Crystal record: HgGa7 (Fm-3m)

This crystal was built from AgGa7 (Fm-3m) by replacing Ag by Hg.

How was it computed?
The geometry is from PBEsol (our DFT code, 420 eV cutoff) under symmetry constraints. Values from the hybrid HSE06 (our DFT code) and the machine-learned potential PET-OMat-S follow a separate relaxation.

Computing times, on virtual CPUs of a shared AMD EPYC server
Method | k-points | One run
PBEsol (our DFT code) | 8×8×8 | 24 s on 1 CPU
r2SCAN (our DFT code) | 8×8×8 | 20 s on 1 CPU
HSE06 (our DFT code) | 7×7×7 | 31 s on 8 CPUs
HSE12 (our DFT code) | 7×7×7 | 33 s on 8 CPUs
PET-OMat-S | n/a | under 1 s on 1 CPU
One run is the wall time to compute the 8-atom cell from scratch, at fixed geometry with those k-points, plus any analysis of its bands, orbitals and charges, which differs between methods.

A machine-learned potential finds that this structure, once disturbed, distorts and gains at least 22 meV per atom. PBEsol: This metal's shear constants change too much with the k-mesh or smearing to give. HSE06 tends to make a metal's bands too wide and its moments too large, so a GGA is often nearer to measurement. The density of states is a broadened average over interpolated bands, and can be 20% or more from the value at the Fermi level itself. A review of the runs doubts the density of states from HSE06 (our DFT code) and HSE12 (our DFT code), as the k-mesh, or the interpolation on it, may be too coarse.

Where are the atoms?
The crystal is cubic (Fm-3m). Its primitive cell in JSON:
{"lattice_angstrom": [[0.0, 4.1959, 4.1959], [4.1959, 0.0, 4.1959], [4.1959, 4.1959, 0.0]], "species": ["Ga", "Ga", "Ga", "Ga", "Ga", "Ga", "Ga", "Hg"], "fractional": [[0.5, 0.5, 0.5], [0.5, 0.0, 0.0], [0.5, 0.0, 0.5], [0.0, 0.5, 0.5], [0.0, 0.5, 0.0], [0.5, 0.5, 0.0], [0.0, 0.0, 0.5], [0.0, 0.0, 0.0]]}

What is known of its stability?
At 0 K, PET-OMat-S finds almost no stiffness against one strain. In PBEsol it is unstable against its elements.

What does the calculation predict?
Property | Method and value
Formation energy (eV/atom) | PBEsol gives 0.039, HSE06 gives 0.083, PET-OMat-S gives 0.064
Volume per atom (Å³) | PBEsol gives 18.47, HSE06 gives 19.32, PET-OMat-S gives 20.01
Bulk modulus (GPa) | PBEsol gives 60
Density of states at E_F (states/eV per atom) | PBEsol gives 0.39, HSE06 gives 0.28

It has no band gap in PBEsol, and the states at the Fermi level are mainly Ga p and Ga s. It has none in HSE06 or HSE12 either. mBEEF in the program VASP has no result, as its relaxation didn't settle in 14 steps.